Sr4Ga2SiGeN2 (Pm)

Sr4Ga2SiGeN2 was modelled from Sr2GaGeN (P21/m) by replacing 50% of the Ge by Si in an ordered pattern.

How was it computed?
r2SCAN: meta-GGA DFT (VASP), gave the structure
HSE06: hybrid DFT (VASP), at the r2SCAN geometry
PBEsol: plane-wave DFT (VASP), relaxed for itself

Computing times, on virtual CPUs of a shared AMD EPYC server
Method | k-points | One run
r2SCAN (VASP) | 4×6×3 | not given
PBEsol (VASP) | 4×6×3 | not given
SCAN (GPAW) | 4×6×3 | 9.9 min on 6 CPUs
HSE06 (VASP) | 2×4×2 | not given
HSEsol (VASP) | 2×4×2 | not given
One run is the wall time to compute the 10-atom cell from scratch, at fixed geometry with those k-points, plus any analysis of its bands, orbitals and charges, which differs between methods.

Where are the atoms?
The crystal is monoclinic, Pm (No. 6), with a = 6.916 Å, b = 4.050 Å, c = 8.773 Å, β = 108.6°. Its sites are N 1b (0.823, 1/2, 0.829), 1a (0.179, 0, 0.171); Ga 1b (0.535, 1/2, 0.753), 1a (0.468, 0, 0.248); Si 1b (0.669, 1/2, 0.297); Ge 1a (0.325, 0, 0.701); Sr 1b (0.187, 1/2, 0.378), 1a (0.814, 0, 0.622), 1b (0.203, 1/2, 0.967), 1a (0.799, 0, 0.034).

What does the calculation predict?
Property | Method and value
Band gap (eV) | r2SCAN gives 0.20, HSE06 gives 0.55, PBEsol gives 0.00
Formation energy (eV/atom) | r2SCAN gives −0.782, PBEsol gives −0.693
Volume per atom (Å³) | r2SCAN gives 23.29, PBEsol gives 22.64
Bulk modulus (GPa) | r2SCAN gives 54, PBEsol gives 54
Shear modulus (GPa) | r2SCAN gives 37, PBEsol gives 35
Debye temperature from elasticity (K) | r2SCAN gives 334, PBEsol gives 322

What is known of its stability?
At 0 K, PBEsol finds no imaginary vibration at the zone centre, though SOGGA11 in the program VASP finds it unstable, with imaginary vibration at the zone centre (down to 38i cm⁻¹).